Orthorhombic W2VMoS8 from first principles

This crystal was modelled from W2VReS8 (Imm2; itself made from WS2 by substitution) by replacing Re by Mo.

VASP relaxed the cell in rev-vdW-DF2, with PBE PAW potentials (S, V_sv, Mo_sv, W_sv), a 500 eV cutoff, Gaussian smearing of 0.1 eV.

Computing times, on virtual CPUs of a shared Intel Xeon server
Method | k-points | One run
rev-vdW-DF2 (VASP) | 9×9×9 | 2.4 min on 12 CPUs
r2SCAN (VASP) | 9×9×9 | 8.2 min on 4 CPUs
One run is the wall time to compute the 12-atom cell from scratch, at fixed geometry with those k-points, plus any analysis of its bands, orbitals and charges, which differs between methods.

The formation energy's elemental references include the S8 molecule. The density of states is a broadened average over interpolated bands, and can be 20% or more from the value at the Fermi level itself.

{"space_group": "Imm2 (No. 44)", "abc_angstrom": [3.169, 24.292, 5.495], "angles": [90, 90, 90], "sites": [["S", "4d", 0, 0.3149, 0.3331], ["S", "4d", 0, 0.0629, 0.6607], ["S", "4d", 0, 0.1852, 0.3325], ["S", "4d", 0, 0.4382, 0.6742], ["V", "2a", 0, 0, 0.3323], ["W", "4d", 0, 0.2499, 0.6661], ["Mo", "2b", 0, 0.5, 0.3345]]}

Property | rev-vdW-DF2
Formation energy (eV/atom) | −0.999
Volume per atom (Å³) | 17.62
Density of states within 0.4 eV of E_F (states/eV per atom) | 0.30

It has no band gap in rev-vdW-DF2, and the states at the Fermi level are mainly V d, Mo d and S p.